SnSi6Ge7 (C2)

The starting structure is that of SiGe (F-43m), with 1/7 of the Si replaced by Sn in one ordered arrangement.

How was it computed?
Structure relaxed by PBEsol in our DFT code. Relaxed separately: the machine-learned potential PET-OMat-S.

Computing times, on virtual CPUs of a shared Intel Xeon (Granite Rapids) server
Method | k-points | One run
PBEsol (our DFT code) | 5×5×3 | 2.9 min on 2 CPUs
rSCAN (GPAW) | 5×5×3 | not given
PET-OMat-S | n/a | under 1 s on 1 CPU
One run is the wall time to compute the 14-atom cell from scratch, at fixed geometry with those k-points, plus any analysis of its bands, orbitals and charges, which differs between methods.

What does the calculation predict?
Method | Formation energy (eV/atom) | Bulk modulus (GPa) | Shear modulus (GPa)
PBEsol | 0.029 | 76 | 53
PET-OMat-S | 0.041 | 67 | 49

What is known of its stability?
At 0 K, PBEsol finds no imaginary vibration at the zone centre. In PBEsol it is unstable against its elements.

Where are the atoms?
The crystal is monoclinic (C2). Its primitive cell in extended XYZ format, in Å:
14
Lattice="6.2733 -2.8086 -0.002 6.2733 2.8086 -0.002 -1.2575 0 8.7887" pbc="T T T"
Si 8.766 1.194 7.515
Si 6.288 -1.601 6.195
Si 3.733 1.212 5.006
Si 7.556 1.212 3.779
Si 5.001 -1.601 2.59
Si 2.524 1.194 1.27
Ge 10.637 -0.098 6.767
Ge 1.881 -0.21 5.654
Ge 5.645 -0.133 4.392
Ge 9.408 -0.21 3.131
Ge 0.653 -0.098 2.017
Ge 4.281 -0.329 0.691
Ge 7.009 -0.329 8.093
Sn 6.273 1.199 -0.002

Si has 4 Ge at 2.39 to 2.42 Å; Sn has 4 Ge at 2.60 Å.